Computed properties of Y3Mg2Al (P4/mmm)

This crystal was built from Y3Ag2Al (P4/mmm) by replacing Ag by Mg.

Structure relaxed by r2SCAN in our DFT code. Relaxed separately: PBEsol (our DFT code).

Computing times, on virtual CPUs of a shared AMD EPYC server
Method | k-points | One run
r2SCAN (our DFT code) | 10×10×3 | 27 s on 1 CPU
PBEsol (our DFT code) | 10×10×3 | 13 s on 1 CPU
SCAN (VASP) | 10×10×3 | not given
HSE06 (our DFT code) | 8×8×3 | 29 s on 4 CPUs
One run is the wall time to compute the 6-atom cell from scratch, at fixed geometry with those k-points, plus any analysis of its bands, orbitals and charges, which differs between methods.

The plasma energy is the unscreened one, from the bands' slopes on the Fermi surface, which was sampled on a fine grid of its own, and not on the k-mesh. It is not the plasmon's energy, which is shifted by transitions between bands. Among metals that have been measured, Drude fits to optical data mostly come within 10% of such values for simple and noble metals. They are up to about 40% lower for transition metals and their compounds, and lower still for strongly correlated ones. The mean over directions is a root mean square. The resistivity is only the part that phonons cause in a perfect, ordered crystal, by the Boltzmann equation with harmonic phonons and no thermal expansion. In tests, half of 74 compounds measured 1.1 to 2 times r2SCAN's value, or 1.2 to 2.1 times PBEsol's, in part from their defects. A quarter measured more, carbides often several times as much, and a few about a third less than was computed. With a mean free path under about 3 nm a real metal's resistivity begins to saturate. That is left out, and may be why PBEsol puts titanium's and vanadium's about 25% high. Vanadium's is 60% high in r2SCAN, which makes its coupling too strong. The mean over directions is the inverse of the mean conductivity, and is near a polycrystal's value.

Property | Method and value
Formation energy (eV/atom) | r2SCAN gives −0.252, PBEsol gives −0.222
Volume per atom (Å³) | r2SCAN gives 26.18, PBEsol gives 25.20
Resistivity from phonons at 300 K (mean over directions), in μΩ cm | r2SCAN gives 57.2, PBEsol gives 82.6
Drude plasma energy (mean over directions), in eV | r2SCAN gives 3.05, PBEsol gives 2.77

It has no band gap in r2SCAN, and the states at the Fermi level are mainly Y d. It has none in HSE06 either. MN12-L in the program VASP has no result, as it failed a test of convergence.

At 0 K, r2SCAN finds no imaginary vibration in a supercell of 192 atoms.

data_Y3Mg2Al
_symmetry_space_group_name_H-M 'P4/mmm'
_symmetry_Int_Tables_number 123
_cell_length_a 3.737
_cell_length_b 3.737
_cell_length_c 11.246
_cell_angle_alpha 90
_cell_angle_beta 90
_cell_angle_gamma 90
loop_
_atom_site_label
_atom_site_fract_x
_atom_site_fract_y
_atom_site_fract_z
Al1 0.5 0.5 0.5
Y1 0 0 0
Y2 0 0 0.3448
Mg1 0.5 0.5 0.1714